Cubic TiPtCuIn from first principles

TiPtCuIn was modelled from HfNiCuIn (F-43m) by replacing Hf by Ti, then replacing Ni by Pt.

Our DFT code relaxed the cell in r2SCAN, with our DFT code's soft PAW datasets, plane waves to 500 eV, Gaussian smearing of 0.1 eV. A copy was also relaxed with the hybrid HSE06 (our DFT code), PBEsol (our DFT code) and the machine-learned potential PET-OMat-S.

Computing times, on virtual CPUs of a shared AMD EPYC server
Method | k-points | One run
r2SCAN (our DFT code) | 10×10×10 | 34 s on 1 CPU
r2SCAN (VASP) | 10×10×10 | not given
PBEsol (our DFT code) | 10×10×10 | 25 s on 1 CPU
LAK (VASP) | 10×10×10 | not given
OFR2 (VASP) | 10×10×10 | not given
HSE06 (our DFT code) | 8×8×8 | 33 s on 4 CPUs
PET-OMat-S | n/a | under 1 s on 1 CPU
PBEsol+DMFT (w2dynamics) | 16×16×16 | not given
One run is the wall time to compute the 4-atom cell from scratch, at fixed geometry with those k-points, plus any analysis of its bands, orbitals and charges, which differs between methods. DMFT's k-points and times are for primitive cells, which can have fewer atoms, and one run covers its bands and all the iterations of its loop.

The Fermi velocity is from interpolated bands, which at times puts it 10 to 20% too low. HSE06 tends to make a metal's bands too wide and its moments too large, so a GGA is often nearer to measurement. The density of states is a broadened average over interpolated bands, and can be 20% or more from the value at the Fermi level itself.

The crystal is cubic (F-43m). Its primitive cell in fractional coordinates:
a, b, c = 4.472, 4.472, 4.472 Å; α, β, γ = 60°, 60°, 60°
Pt 0.75 0.75 0.75
Cu 0.25 0.25 0.25
In 0.5 0.5 0.5
Ti 0 0 0

At 0 K, r2SCAN finds no imaginary vibration at the zone centre, though PET-OMat-S finds it unstable, with imaginary vibration in a supercell of 32 atoms (down to 31i cm⁻¹).

Formation energy (eV/atom): r2SCAN gives −0.537, HSE06 gives −0.601, PBEsol gives −0.483, PET-OMat-S gives −0.468
Volume per atom (Å³): r2SCAN gives 15.81, HSE06 gives 15.80, PBEsol gives 15.55, PET-OMat-S gives 16.16
Bulk modulus (GPa): HSE06 gives 161, PBEsol gives 165, PET-OMat-S gives 143
Density of states at E_F (states/eV per atom): r2SCAN gives 0.41, HSE06 gives 0.24, PBEsol gives 0.44
Shear modulus (GPa): HSE06 gives 40, PBEsol gives 30, PET-OMat-S gives 29
Highest phonon at Γ (cm⁻¹): r2SCAN gives 199, HSE06 gives 207, PBEsol gives 198, PET-OMat-S gives 191
Mean Fermi velocity (10⁵ m/s): r2SCAN gives 3.1, HSE06 gives 3.4, PBEsol gives 2.9

It has no band gap in r2SCAN. It has none in HSE06 either. Dynamical mean-field theory (PBEsol+DMFT in w2dynamics; U = 3.7 eV and J = 0.57 eV on Ti d) describes the paramagnet at 600 K. Such results depend on U and J. The paramagnet is a Fermi liquid. It has a mass enhancement of 1.1 and no large unscreened d moment.